Relaxed structures: SrLa

The outermost plane of Sr on both faces of a (11-20) film of SrLa was replaced by Ca, Ba or Eu. The film has 8 atoms in its cell. They relaxed, at the in-plane lattice that an earlier step gave it.

A (11-20) film of SrLa, about 8 Å thick, relaxed in PBEsol (VASP):
8
Lattice="6.4432 0 0 0 6.6712 0 0 0 18.7813" pbc="T T F"
Sr 0 3.525 6.204
La 3.222 0.888 6.847
Sr 0 0.066 8.503
La 3.222 4.415 8.668
La 3.222 1.079 10.113
Sr 0 3.402 10.279
La 3.222 4.224 11.934
Sr 0 0.19 12.578

A (11-20) film of SrLa, about 8 Å thick, with Ca for the outermost Sr, relaxed in PBEsol (VASP):
8
Lattice="6.4432 0 0 0 6.6712 0 0 0 19.3652" pbc="T T F"
Ca 0 3.368 6.769
La 3.222 1.087 7.193
Sr 0 6.662 8.753
La 3.222 4.45 8.956
La 3.222 1.115 10.409
Sr 0 3.326 10.613
La 3.222 4.422 12.172
Ca 0 0.032 12.597

A (11-20) film of SrLa, about 8 Å thick, with Ba for the outermost Sr, relaxed in PBEsol (VASP):
8
Lattice="6.4432 0 0 0 6.6712 0 0 0 19.3652" pbc="T T F"
Ba 0 3.632 6.304
La 3.222 0.774 7.101
Sr 0 0.088 8.808
La 3.222 4.4 8.962
La 3.222 1.065 10.403
Sr 0 3.424 10.557
La 3.222 4.11 12.264
Ba 0 0.297 13.061
